Relaxed structures: InSbS3

In InSbS3, every In atom was replaced by Na, Au, Hg or Tl. Each began in the structure of InSbS3, and the atoms and the lattice relaxed within its symmetry.

InSbS3 (Cmc21), relaxed in rVV10 (our DFT code):
{"group": "Cmc2_1", "cell": {"a": 3.851, "b": 18.998, "c": 6.767}, "sites": [["In", "4a", 0, 0.1516, 0.5056], ["S", "4a", 0, 0.0739, 0.8358], ["S", "4a", 0, 0.2594, 0.1409], ["S", "4a", 0, 0.419, 0.8339], ["Sb", "4a", 0, 0.3514, 0.4969]]}

InSbS3 (Cmc21), relaxed in vdW-DF3-opt2 (Quantum ESPRESSO):
{"group": "Cmc2_1", "cell": {"a": 3.811, "b": 18.856, "c": 6.622}, "sites": [["In", "4a", 0, 0.1547, 0.9974], ["S", "4a", 0, 0.0741, 0.6686], ["S", "4a", 0, 0.2565, 0.3546], ["S", "4a", 0, 0.418, 0.6625], ["Sb", "4a", 0, 0.3517, 0.0039]]}

InSbS3 (Cmc21), relaxed in optB86b-vdW (VASP):
{"group": "Cmc2_1", "cell": {"a": 3.811, "b": 18.921, "c": 6.612}, "sites": [["In", "4a", 0, 0.1551, 0.9976], ["S", "4a", 0, 0.0748, 0.6686], ["S", "4a", 0, 0.2561, 0.354], ["S", "4a", 0, 0.4175, 0.6627], ["Sb", "4a", 0, 0.3511, 0.004]]}

InSbS3 (Cmc21), relaxed in LDA (SIESTA):
{"group": "Cmc2_1", "cell": {"a": 3.793, "b": 18.244, "c": 6.512}, "sites": [["In", "4a", 0, 0.1535, 0.4992], ["S", "4a", 0, 0.0699, 0.8277], ["S", "4a", 0, 0.2545, 0.1503], ["S", "4a", 0, 0.4223, 0.8407], ["Sb", "4a", 0, 0.3531, 0.4952]]}

NaSbS3 (Cmc21), unstable to distortion according to a learned potential, relaxed in r2SCAN+D3(BJ) (our DFT code) (doubtful: it relaxed to a cell whose proportions differ from the given one's by over 8%):
{"group": "Cmc2_1", "cell": {"a": 3.543, "b": 18.095, "c": 7.405}, "sites": [["Na", "4a", 0, 0.1465, 0.4873], ["S", "4a", 0, 0.0925, 0.8464], ["S", "4a", 0, 0.2389, 0.143], ["S", "4a", 0, 0.4369, 0.7884], ["Sb", "4a", 0, 0.3563, 0.5481]]}

NaSbS3 (Cmc21), unstable to distortion according to a learned potential, relaxed in HSE06+D3(BJ) (our DFT code):
{"group": "Cmc2_1", "cell": {"a": 3.526, "b": 17.364, "c": 7.386}, "sites": [["Na", "4a", 0, 0.1386, 0.4858], ["S", "4a", 0, 0.096, 0.8477], ["S", "4a", 0, 0.2421, 0.1462], ["S", "4a", 0, 0.441, 0.7827], ["Sb", "4a", 0, 0.3546, 0.5507]]}

NaSbS3 (Cmc21), unstable to distortion according to a learned potential, relaxed in LDA (SIESTA):
{"group": "Cmc2_1", "cell": {"a": 3.687, "b": 15.988, "c": 7.267}, "sites": [["Na", "4a", 0, 0.1301, 0.0073], ["S", "4a", 0, 0.072, 0.6526], ["S", "4a", 0, 0.2518, 0.3274], ["S", "4a", 0, 0.4514, 0.7244], ["Sb", "4a", 0, 0.3493, 0.9752]]}

AuSbS3 (Cmc21), relaxed in r2SCAN+D3(BJ) (our DFT code):
{"group": "Cmc2_1", "cell": {"a": 3.562, "b": 19.578, "c": 6.987}, "sites": [["Au", "4a", 0, 0.1478, 0.0284], ["S", "4a", 0, 0.0671, 0.6012], ["S", "4a", 0, 0.2894, 0.3912], ["S", "4a", 0, 0.4155, 0.6645], ["Sb", "4a", 0, 0.3545, 0.0016]]}

AuSbS3 (Cmc21), relaxed in HSE06+D3(BJ) (our DFT code):
{"group": "Cmc2_1", "cell": {"a": 3.55, "b": 18.881, "c": 6.787}, "sites": [["Au", "4a", 0, 0.1472, 0.0265], ["S", "4a", 0, 0.0662, 0.6053], ["S", "4a", 0, 0.2862, 0.3948], ["S", "4a", 0, 0.4188, 0.6613], ["Sb", "4a", 0, 0.3538, 0.9991]]}

AuSbS3 (Cmc21), relaxed in LDA (SIESTA) (doubtful: it relaxed to a cell whose proportions differ from the given one's by over 8%):
{"group": "Cmc2_1", "cell": {"a": 3.652, "b": 17.98, "c": 6.46}, "sites": [["Au", "4a", 0, 0.142, 0.4824], ["S", "4a", 0, 0.0671, 0.8779], ["S", "4a", 0, 0.2804, 0.0996], ["S", "4a", 0, 0.4292, 0.8441], ["Sb", "4a", 0, 0.349, 0.509]]}

HgSbS3 (Cmc21), relaxed in r2SCAN+D3(BJ) (our DFT code):
{"group": "Cmc2_1", "cell": {"a": 3.794, "b": 18.124, "c": 6.79}, "sites": [["Hg", "4a", 0, 0.0987, 0.9921], ["S", "4a", 0, 0.0837, 0.638], ["S", "4a", 0, 0.2527, 0.3405], ["S", "4a", 0, 0.4255, 0.7255], ["Sb", "4a", 0, 0.3303, 0.9907]]}

HgSbS3 (Cmc21), relaxed in HSE06+D3(BJ) (our DFT code):
{"group": "Cmc2_1", "cell": {"a": 3.75, "b": 17.759, "c": 6.718}, "sites": [["Hg", "4a", 0, 0.0987, 0.9926], ["S", "4a", 0, 0.0824, 0.6371], ["S", "4a", 0, 0.2531, 0.3391], ["S", "4a", 0, 0.4268, 0.7264], ["Sb", "4a", 0, 0.3308, 0.9917]]}

TlSbS3 (Cmc21), relaxed in vdW-DF3-opt2 (Quantum ESPRESSO):
{"group": "Cmc2_1", "cell": {"a": 3.906, "b": 18.621, "c": 6.669}, "sites": [["S", "4a", 0, 0.0725, 0.6497], ["S", "4a", 0, 0.2537, 0.358], ["S", "4a", 0, 0.4256, 0.6787], ["Sb", "4a", 0, 0.3504, 0.0002], ["Tl", "4a", 0, 0.1493, 0.0004]]}

TlSbS3 (Cmc21), relaxed in optB86b-vdW (VASP):
{"group": "Cmc2_1", "cell": {"a": 3.902, "b": 18.685, "c": 6.657}, "sites": [["S", "4a", 0, 0.0733, 0.6494], ["S", "4a", 0, 0.2536, 0.3582], ["S", "4a", 0, 0.425, 0.6789], ["Sb", "4a", 0, 0.3496, 0.0001], ["Tl", "4a", 0, 0.1495, 0.0003]]}

TlSbS3 (Cmc21), relaxed in r2SCAN+D3(BJ) (our DFT code):
{"group": "Cmc2_1", "cell": {"a": 3.862, "b": 18.89, "c": 6.652}, "sites": [["S", "4a", 0, 0.0756, 0.6502], ["S", "4a", 0, 0.2544, 0.3629], ["S", "4a", 0, 0.4206, 0.6772], ["Sb", "4a", 0, 0.3501, 0.9994], ["Tl", "4a", 0, 0.1527, 0.9972]]}

TlSbS3 (Cmc21), relaxed in HSE06+D3(BJ) (our DFT code):
{"group": "Cmc2_1", "cell": {"a": 3.814, "b": 18.419, "c": 6.558}, "sites": [["S", "4a", 0, 0.0732, 0.6487], ["S", "4a", 0, 0.2565, 0.3658], ["S", "4a", 0, 0.4234, 0.6762], ["Sb", "4a", 0, 0.3502, 0.9999], ["Tl", "4a", 0, 0.1498, 0.9963]]}

TlSbS3 (Cmc21), relaxed in LDA (SIESTA):
{"group": "Cmc2_1", "cell": {"a": 3.884, "b": 17.951, "c": 6.561}, "sites": [["S", "4a", 0, 0.068, 0.65], ["S", "4a", 0, 0.2535, 0.3533], ["S", "4a", 0, 0.4319, 0.6784], ["Sb", "4a", 0, 0.3507, 0.0011], ["Tl", "4a", 0, 0.1458, 0.0041]]}

HgSbS3 (Cmc21), held on the lattice of InSbS3, relaxed in rVV10 (our DFT code):
{"group": "Cmc2_1", "cell": {"a": 3.852, "b": 19.001, "c": 6.766}, "sites": [["Hg", "4a", 0, 0.0982, 0.9933], ["S", "4a", 0, 0.0841, 0.6339], ["S", "4a", 0, 0.2517, 0.3415], ["S", "4a", 0, 0.4268, 0.7288], ["Sb", "4a", 0, 0.33, 0.9894]]}

HgSbS3 (Cmc21), held on the lattice of InSbS3, relaxed in r2SCAN+D3(BJ) (our DFT code):
{"group": "Cmc2_1", "cell": {"a": 3.783, "b": 19.016, "c": 6.59}, "sites": [["Hg", "4a", 0, 0.1006, 0.001], ["S", "4a", 0, 0.0883, 0.6402], ["S", "4a", 0, 0.2462, 0.3242], ["S", "4a", 0, 0.4268, 0.7328], ["Sb", "4a", 0, 0.3304, 0.9888]]}

HgSbS3 (Cmc21), held on the lattice of InSbS3, relaxed in HSE06+D3(BJ) (our DFT code):
{"group": "Cmc2_1", "cell": {"a": 3.753, "b": 18.536, "c": 6.482}, "sites": [["Hg", "4a", 0, 0.1139, 0.4747], ["S", "4a", 0, 0.0905, 0.8397], ["S", "4a", 0, 0.2357, 0.2237], ["S", "4a", 0, 0.4375, 0.7601], ["Sb", "4a", 0, 0.3368, 0.5149]]}
